Relaxed structures: Ti3AlC

The amount of Br in Ti3AlC was varied, by putting it in place of one C atom in cells of 35 and 20 atoms. In each cell the atoms and the lattice relaxed.

Br substituting for C in Ti3AlC (Pm-3m), 14.3% Br, relaxed in r2SCAN:
35
Lattice="-4.2356 4.2351 -4.2352 8.4583 -0.0027 -4.225 -0.0026 -4.2251 -8.4579" pbc="T T T"
Ti 2.019 0.07 -14.88
Ti 2.036 -2.02 -12.75
Ti 6.291 -2.071 -12.677
Al -0.024 0.03 -12.715
Al 4.198 0.021 -12.71
C 2.07 -2.118 -10.7
Ti 4.163 -2.038 -10.66
Ti -2.062 -0.219 -10.665
C 6.213 -2.073 -10.562
Ti 2.073 -0.004 -10.623
C 2.235 2.08 -10.583
Ti -0.014 -2.155 -10.538
Ti 4.285 2.045 -10.486
Ti 0.219 2.203 -10.513
Ti 2.196 -2.045 -8.684
Ti 6.342 -2.114 -8.455
Al -0.005 0.005 -8.46
Ti 2.157 2.078 -8.469
Al 4.25 -0.014 -8.435
Ti -2.206 2.055 -8.237
Ti -0.229 -2.193 -6.408
Ti 0.004 2.165 -6.383
C 2.118 2.245 -6.386
Br 2.113 -2.113 -6.343
Ti 6.429 -0.063 -6.265
Ti -2.084 0.014 -6.297
Ti 2.052 0.229 -6.256
C 6.332 1.988 -6.302
Ti 4.225 2.116 -6.344
C -2.08 2.128 -6.221
Al 0.013 -0.02 -4.205
Al 4.207 0.024 -4.243
Ti -2.046 2.03 -4.171
Al -4.214 4.211 -4.22
Ti 2.114 0 -2.114

Br substituting for C in Ti3AlC (Pm-3m), 14.3% Br, relaxed in PBEsol:
35
Lattice="-4.2083 4.208 -4.2081 8.4026 -0.0028 -4.1969 -0.0028 -4.1968 -8.4022" pbc="T T T"
Ti 2.014 0.072 -14.766
Ti 2.039 -2.015 -12.668
Ti 6.251 -2.073 -12.59
Al -0.023 0.029 -12.626
Al 4.176 0.02 -12.625
C 2.055 -2.105 -10.63
Ti 4.133 -2.04 -10.58
Ti -2.065 -0.213 -10.571
Ti 2.075 -0.006 -10.552
Ti -0.017 -2.138 -10.485
C 6.172 -2.058 -10.492
C 2.22 2.066 -10.515
Ti 0.213 2.165 -10.46
Ti 4.258 2.049 -10.427
Ti 2.156 -2.047 -8.624
Ti 6.3 -2.1 -8.399
Al -0.006 0.006 -8.405
Al 4.215 -0.012 -8.382
Ti 2.14 2.081 -8.417
Ti -2.167 2.058 -8.186
Ti -0.225 -2.153 -6.35
Br 2.099 -2.098 -6.301
Ti -2.086 0.017 -6.258
C 6.29 1.975 -6.26
Ti 0.006 2.149 -6.325
Ti 4.197 2.103 -6.302
C 2.104 2.231 -6.345
Ti 6.377 -0.064 -6.241
Ti 2.054 0.225 -6.24
C -2.066 2.116 -6.18
Al 0.012 -0.017 -4.185
Al 4.181 0.017 -4.214
Al -4.189 4.191 -4.194
Ti -2.05 2.026 -4.142
Ti 2.1 0 -2.1

Br substituting for C in Ti3AlC (Pm-3m), 14.3% Br, relaxed in HSE06:
35
Lattice="-4.2215 4.2207 -4.2207 8.412 -0.0068 -4.1965 -0.0055 -4.1957 -8.4109" pbc="T T T"
Ti 1.993 0.087 -14.8
Ti 2.02 -1.997 -12.688
Ti 6.243 -2.062 -12.603
Al -4.207 0.008 -12.613
Al -0.038 0.04 -12.643
Al 4.174 0.032 -12.641
C 2.051 -2.099 -10.647
Ti 4.129 -2.023 -10.602
Ti -2.077 -0.207 -10.599
Ti 2.062 0.002 -10.576
Ti -0.022 -2.142 -10.49
C 6.17 -2.056 -10.502
C 2.218 2.074 -10.529
Ti 0.208 2.187 -10.479
Ti 4.259 2.041 -10.428
Ti 2.165 -2.046 -8.637
Ti 6.305 -2.101 -8.405
Al -0.012 0.012 -8.417
Al 4.214 -0.014 -8.39
Ti 2.144 2.08 -8.427
Ti -2.189 2.07 -8.197
Ti -0.232 -2.162 -6.355
C 2.099 2.242 -6.355
Br 2.099 -2.098 -6.307
Ti -2.086 0.023 -6.258
C 6.294 1.972 -6.265
Ti 4.197 2.107 -6.31
Ti -0.002 2.166 -6.344
Ti 6.395 -0.069 -6.231
Ti 2.053 0.232 -6.236
C -2.075 2.124 -6.187
Al 0.014 -0.015 -4.191
Al 4.183 0.017 -4.222
Ti -2.044 2.021 -4.146
Ti 2.101 0 -2.101

Br substituting for C in Ti3AlC (Pm-3m), 25% Br, relaxed in r2SCAN:
{"group": "C2/m", "cell": {"a": 8.486, "b": 12.103, "c": 7.407, "beta": 124.85}, "sites": [["Al", "2c", 0, 0, 0.5], ["Al", "2d", 0, 0.5, 0.5], ["Al", "4e", 0.25, 0.25, 0], ["Br", "2a", 0, 0, 0], ["C", "2b", 0, 0.5, 0], ["C", "4f", 0.25, 0.25, 0.5], ["Ti", "4h", 0, 0.2237, 0.5], ["Ti", "4i", 0.2424, 0, 0.9397], ["Ti", "8j", 0.0967, 0.374, 0.2483], ["Ti", "8j", 0.1717, 0.1368, 0.2714]]}

Br substituting for C in Ti3AlC (Pm-3m), 25% Br, relaxed in PBEsol:
{"group": "C2/m", "cell": {"a": 8.433, "b": 12.017, "c": 7.359, "beta": 124.88}, "sites": [["Al", "2c", 0, 0, 0.5], ["Al", "2d", 0, 0.5, 0.5], ["Al", "4e", 0.25, 0.25, 0], ["Br", "2a", 0, 0, 0], ["C", "2b", 0, 0.5, 0], ["C", "4f", 0.25, 0.25, 0.5], ["Ti", "4h", 0, 0.2248, 0.5], ["Ti", "4i", 0.2425, 0, 0.9411], ["Ti", "8j", 0.0983, 0.3741, 0.2484], ["Ti", "8j", 0.1697, 0.1366, 0.2707]]}

Br substituting for C in Ti3AlC (Pm-3m), 25% Br, relaxed in HSE06:
{"group": "C2/m", "cell": {"a": 8.439, "b": 12.041, "c": 7.367, "beta": 124.87}, "sites": [["Al", "2c", 0, 0, 0.5], ["Al", "2d", 0, 0.5, 0.5], ["Al", "4e", 0.25, 0.25, 0], ["Br", "2a", 0, 0, 0], ["C", "2b", 0, 0.5, 0], ["C", "4f", 0.25, 0.25, 0.5], ["Ti", "4h", 0, 0.2229, 0.5], ["Ti", "4i", 0.2417, 0, 0.9387], ["Ti", "8j", 0.0963, 0.3739, 0.2481], ["Ti", "8j", 0.1723, 0.1368, 0.2716]]}
